Tetragonal La2BiGaBr3 from first principles

This crystal was modelled from La3GaBr3 (Pm-3m) by replacing 33.3% of the La by Bi in an ordered pattern.

How was it computed?
The geometry is from r2SCAN (VASP, 450 eV cutoff) under symmetry constraints. Values from PBEsol (VASP) and the machine-learned potential PET-OMAD-S follow a separate relaxation.

Computing times, on virtual CPUs of a shared server
Method | k-points | One run
r2SCAN (VASP) | 6×6×6 | 2.4 min on 6 CPUs
PBEsol (VASP) | 6×6×6 | 3.6 min on 1 CPU
PET-OMAD-S | n/a | under 1 s on 1 CPU
One run is the wall time to compute the 7-atom cell from scratch, at fixed geometry with those k-points, plus any analysis of its bands, orbitals and charges, which differs between methods.

A machine-learned potential finds that this structure, once disturbed, distorts and gains at least 181 meV per atom. The density of states is a broadened average over interpolated bands, and can be 20% or more from the value at the Fermi level itself. The formation energy's elemental references include the Br2 molecule.

What does the calculation predict?
Property | Method and value
Formation energy (eV/atom) | r2SCAN gives −1.210, PBEsol gives −1.062, PET-OMAD-S gives −1.064
Volume per atom (Å³) | r2SCAN gives 34.01, PBEsol gives 32.36, PET-OMAD-S gives 32.42
Bulk modulus (GPa) | PET-OMAD-S gives 43
Density of states within 0.4 eV of E_F (states/eV per atom) | r2SCAN gives 0.48, PBEsol gives 0.53

It has no band gap in r2SCAN. r2SCAN in the program GPAW has no result, as it didn't converge within the allowed steps.

What is known of its stability?
At 0 K, PET-OMAD-S finds it unstable, with imaginary vibration at the zone centre (down to 28i cm⁻¹).

Where are the atoms?
The crystal is tetragonal (P4/mmm). Its primitive cell in extended XYZ format, in Å:
7
Lattice="5.9243 0 0 0 6.3393 0 0 0 6.3393" pbc="T T T"
Ga 2.962 3.17 3.17
Br 0 0 3.17
Br 2.962 0 0
Br 0 3.17 0
Bi 0 3.17 3.17
La 2.962 0 3.17
La 2.962 3.17 0